Computed properties of Ti4FeZn (P4/mmm)

The starting structure is a calculated one from the Open Quantum Materials Database.

The geometry is from PBEsol (our DFT code, 420 eV cutoff) under symmetry constraints. Single-point runs followed with the hybrid HSE06 (our DFT code) and r2SCAN (VASP). Values from the machine-learned potential MACE-MPA-0 follow a separate relaxation.

Computing times, on virtual CPUs of a shared AMD EPYC server
Method | k-points | One run
PBEsol (our DFT code) | 14×14×4 | 38 s on 1 CPU
r2SCAN (VASP) | 14×14×4 | not given
MS0 (VASP) | 14×14×4 | not given
HSE06 (our DFT code) | 13×13×4 | 46 s on 8 CPUs
MACE-MPA-0 | n/a | under 1 s on 1 CPU
One run is the wall time to compute the 6-atom cell from scratch, at fixed geometry with those k-points, plus any analysis of its bands, orbitals and charges, which differs between methods.

The properties listed below are for a state with no moment on Fe. HSE06 tends to make a metal's bands too wide and its moments too large, so a GGA is often nearer to measurement. The density of states is a broadened average over interpolated bands, and can be 20% or more from the value at the Fermi level itself.

Property | Method and value
Formation energy (eV/atom) | PBEsol gives −0.235, MACE-MPA-0 gives −0.199
Volume per atom (Å³) | PBEsol gives 14.68, MACE-MPA-0 gives 15.45
Bulk modulus (GPa) | PBEsol gives 140, MACE-MPA-0 gives 136
Density of states at E_F (states/eV per atom) | PBEsol gives 0.69, HSE06 gives 0.45, r2SCAN gives 0.61
Shear modulus (GPa) | PBEsol gives 62, MACE-MPA-0 gives 61
Debye temperature from elasticity (K) | PBEsol gives 440, MACE-MPA-0 gives 442
Highest phonon at Γ (cm⁻¹) | PBEsol gives 340, MACE-MPA-0 gives 291

It has no band gap in PBEsol, and the states at the Fermi level are mainly Ti d. It has none in HSE06 either.

At 0 K, PBEsol finds no imaginary vibration at the zone centre.

data_Ti4FeZn
_symmetry_space_group_name_H-M 'P4/mmm'
_symmetry_Int_Tables_number 123
_cell_length_a 2.935
_cell_length_b 2.935
_cell_length_c 10.22
_cell_angle_alpha 90
_cell_angle_beta 90
_cell_angle_gamma 90
loop_
_atom_site_label
_atom_site_fract_x
_atom_site_fract_y
_atom_site_fract_z
Ti1 0 0 0.3242
Ti2 0.5 0.5 0.1424
Fe1 0 0 0
Zn1 0.5 0.5 0.5